Relaxed structures: Sb4SSe2Te3

Biaxial strain was applied to Sb4SSe2Te3 in the (001) plane. Positive strain is tensile. Indices refer to the conventional cell of the ordered crystal (Cm). The atoms and the rest of the lattice relaxed, so that the only stress is the imposed one.

Sb4SSe2Te3 (Cm), -2% biaxial strain in the (001) plane, relaxed in PBE+D3(BJ) (VASP):
{"group": "Cm", "cell": {"a": 19.001, "b": 4.04, "c": 7.247, "beta": 96.25}, "sites": [["S", "2a", 0.4986, 0.5, 0], ["Sb", "2a", 0.0865, 0.5, 0.19], ["Sb", "2a", 0.0924, 0, 0.7003], ["Sb", "2a", 0.407, 0.5, 0.293], ["Sb", "2a", 0.4096, 0, 0.8135], ["Se", "2a", 0.325, 0, 0.1074], ["Se", "2a", 0.4973, 0, 0.5001], ["Te", "2a", 0.1807, 0, 0.3864], ["Te", "2a", 0.1855, 0.5, 0.9003], ["Te", "2a", 0.3175, 0.5, 0.609]]}

Sb4SSe2Te3 (Cm), -1% biaxial strain in the (001) plane, relaxed in PBE+D3(BJ) (VASP):
{"group": "Cm", "cell": {"a": 19.195, "b": 4.081, "c": 7.192, "beta": 96.73}, "sites": [["S", "2a", 0.4985, 0.5, 0], ["Sb", "2a", 0.0861, 0.5, 0.19], ["Sb", "2a", 0.092, 0, 0.7009], ["Sb", "2a", 0.4075, 0.5, 0.2931], ["Sb", "2a", 0.4097, 0, 0.8133], ["Se", "2a", 0.3262, 0, 0.107], ["Se", "2a", 0.4975, 0, 0.4998], ["Te", "2a", 0.1795, 0, 0.387], ["Te", "2a", 0.1846, 0.5, 0.9004], ["Te", "2a", 0.3183, 0.5, 0.6084]]}

Sb4SSe2Te3 (Cm), +1% biaxial strain in the (001) plane, relaxed in PBE+D3(BJ) (VASP):
{"group": "Cm", "cell": {"a": 19.583, "b": 4.163, "c": 7.096, "beta": 97.75}, "sites": [["S", "2a", 0.4984, 0.5, 0.9999], ["Sb", "2a", 0.0852, 0.5, 0.1906], ["Sb", "2a", 0.0911, 0, 0.7027], ["Sb", "2a", 0.4088, 0.5, 0.2928], ["Sb", "2a", 0.4102, 0, 0.8122], ["Se", "2a", 0.3289, 0, 0.1053], ["Se", "2a", 0.4979, 0, 0.4994], ["Te", "2a", 0.1769, 0, 0.3894], ["Te", "2a", 0.1825, 0.5, 0.9017], ["Te", "2a", 0.3202, 0.5, 0.6061]]}

Sb4SSe2Te3 (Cm), +2% biaxial strain in the (001) plane, relaxed in PBE+D3(BJ) (VASP):
{"group": "Cm", "cell": {"a": 19.777, "b": 4.205, "c": 7.052, "beta": 98.34}, "sites": [["S", "2a", 0.4982, 0.5, 0.0001], ["Sb", "2a", 0.0846, 0.5, 0.1913], ["Sb", "2a", 0.0906, 0, 0.7039], ["Sb", "2a", 0.4096, 0.5, 0.2921], ["Sb", "2a", 0.4104, 0, 0.8113], ["Se", "2a", 0.3304, 0, 0.1037], ["Se", "2a", 0.4982, 0, 0.4991], ["Te", "2a", 0.1754, 0, 0.3912], ["Te", "2a", 0.1813, 0.5, 0.903], ["Te", "2a", 0.3213, 0.5, 0.6042]]}

Sb4SSe2Te3 (Cm), +2% biaxial strain in the (001) plane, other dimensions held, relaxed in PBE+D3(BJ) (VASP):
{"group": "Cm", "cell": {"a": 19.777, "b": 4.205, "c": 7.144, "beta": 97.36}, "sites": [["S", "2a", 0.4985, 0.5, 0.0005], ["Sb", "2a", 0.0844, 0.5, 0.1895], ["Sb", "2a", 0.0896, 0, 0.7004], ["Sb", "2a", 0.4101, 0.5, 0.2944], ["Sb", "2a", 0.4109, 0, 0.8141], ["Se", "2a", 0.3315, 0, 0.1088], ["Se", "2a", 0.498, 0, 0.499], ["Te", "2a", 0.1747, 0, 0.3867], ["Te", "2a", 0.1797, 0.5, 0.8968], ["Te", "2a", 0.3226, 0.5, 0.6098]]}
